Relaxed structures: Ti3RuCoCu

In Ti3RuCoCu, one Ti atom in 12 (next to 4 Co, 4 Ru and 6 Ti) was replaced by Sc, V or W. All runs used one cell of 24 atoms, in which the atoms and the lattice relaxed.

Sc substituting for Ti (next to 4 Co, 4 Ru and 6 Ti) in Ti3RuCoCu (P4mm), 1 in 12, relaxed in PBEsol (VASP):
{"group": "I4mm", "cell": {"a": 6.041, "c": 18.074}, "sites": [["Co", "8c", 0.2413, 0.2413, 0.9193], ["Cu", "8c", 0.2489, 0.2489, 0.581], ["Ru", "8c", 0.2479, 0.2479, 0.7501], ["Sc", "2a", 0, 0, 0.3389], ["Ti", "2a", 0, 0, 0.1678], ["Ti", "2a", 0, 0, 0.4969], ["Ti", "2a", 0, 0, 0.6673], ["Ti", "2a", 0, 0, 0.8354], ["Ti", "2a", 0, 0, 0.9966], ["Ti", "4b", 0, 0.5, 0.1674], ["Ti", "4b", 0, 0.5, 0.3354], ["Ti", "4b", 0, 0.5, 0.4951]]}

V substituting for Ti (next to 4 Co, 4 Ru and 6 Ti) in Ti3RuCoCu (P4mm), 1 in 12, spin-polarized, relaxed in PBEsol (VASP):
{"group": "I4mm", "cell": {"a": 5.992, "c": 18.053}, "sites": [["Co", "8c", 0.2481, 0.2481, 0.4157], ["Cu", "8c", 0.2465, 0.2465, 0.5816], ["Ru", "8c", 0.2487, 0.2487, 0.2528], ["Ti", "2a", 0, 0, 0.1675], ["Ti", "2a", 0, 0, 0.493], ["Ti", "2a", 0, 0, 0.6685], ["Ti", "2a", 0, 0, 0.8373], ["Ti", "2a", 0, 0, 0.9958], ["Ti", "4b", 0, 0.5, 0.1681], ["Ti", "4b", 0, 0.5, 0.3371], ["Ti", "4b", 0, 0.5, 0.4953], ["V", "2a", 0, 0, 0.3365]]}

W substituting for Ti (next to 4 Co, 4 Ru and 6 Ti) in Ti3RuCoCu (P4mm), 1 in 12, relaxed in PBEsol (VASP):
{"group": "I4mm", "cell": {"a": 6.03, "c": 17.951}, "sites": [["Co", "8c", 0.2355, 0.2355, 0.9163], ["Cu", "8c", 0.2389, 0.2389, 0.5813], ["Ru", "8c", 0.2498, 0.2498, 0.2515], ["Ti", "2a", 0, 0, 0.1679], ["Ti", "2a", 0, 0, 0.49], ["Ti", "2a", 0, 0, 0.6676], ["Ti", "2a", 0, 0, 0.8352], ["Ti", "2a", 0, 0, 0.9996], ["Ti", "4b", 0, 0.5, 0.1673], ["Ti", "4b", 0, 0.5, 0.3377], ["Ti", "4b", 0, 0.5, 0.4952], ["W", "2a", 0, 0, 0.343]]}
